Crystal record: BaSr2CrF8 (P-1)

The starting structure is a calculated one from the Alexandria database (agm004911929).

HSE06: hybrid DFT (our DFT code), gave the structure
r2SCAN: meta-GGA DFT (our DFT code), relaxed for itself
PBEsol+SOC: plane-wave DFT (VASP), at the HSE06 geometry

Computing times, on virtual CPUs of a shared AMD EPYC server
Method | k-points | One run
HSE06 (our DFT code) | 6×4×3 | 1.9 min on 4 CPUs
r2SCAN (our DFT code) | 6×4×3 | 1.7 min on 2 CPUs
PBEsol+SOC (VASP) | 6×4×3 | not given
MS1 (VASP) | 6×4×3 | not given
r2SCAN+rVV10 (our DFT code) | 6×4×3 | 55 s on 1 CPU
HISS (our DFT code) | 4×3×2 | 76 s on 2 CPUs
PBEsol+DMFT (w2dynamics) | 8×6×4 | not given
One run is the wall time to compute the 12-atom cell from scratch, at fixed geometry with those k-points, plus any analysis of its bands, orbitals and charges, which differs between methods. Semilocal runs correct the energies, forces and stresses of HISS (our DFT code) for a coarse k-mesh, and a single run's time leaves them out. DMFT's k-points and times are for primitive cells, which can have fewer atoms, and one run covers its bands and all the iterations of its loop.

Bulk BaSr2CrF8 was computed with parallel spins. At its relaxed geometry under PBEsol, the lower of two antiparallel starts ends within 15 meV per magnetic atom, so the true order is left open.

Band gap (eV): HSE06 gives 4.67, r2SCAN gives 2.70, PBEsol+SOC gives 1.85
Formation energy (eV/atom): HSE06 gives −3.710, r2SCAN gives −3.797
Spin moment per atom (μB): HSE06 gives 0.33, r2SCAN gives 0.33, PBEsol+SOC gives 0.33
Volume per atom (Å³): HSE06 gives 16.83, r2SCAN gives 16.50

Dynamical mean-field theory (PBEsol+DMFT in w2dynamics; U = 5.7 eV and J = 0.7 eV on Cr d; a static U of 12 eV on F p) describes the paramagnet at 600 K. Such results depend on U and J. The paramagnet is an insulator, but the Monte Carlo doesn't settle the size of its gap. It has unscreened d moments of up to 3.9 μB.

At 0 K, PBEsol in our DFT code finds no imaginary vibration at the zone centre.

{"space_group": "P-1 (No. 2)", "abc_angstrom": [4.238, 5.831, 8.24], "angles": [84.63, 88.69, 85.04], "sites": [["F", "2i", 0.0347, 0.3262, 0.7621], ["F", "2i", 0.0599, 0.1792, 0.2887], ["F", "2i", 0.6239, 0.2313, 0.5203], ["F", "2i", 0.4912, 0.2647, 0.0151], ["Cr", "1b", 0, 0, 0.5], ["Sr", "2i", 0.4879, 0.4785, 0.2598], ["Ba", "1a", 0, 0, 0]]}

Ba has 8 F at 2.55 to 2.71 Å; Sr has 8 F at 2.40 to 2.86 Å; Cr has 4 F at 1.97 to 2.01 Å.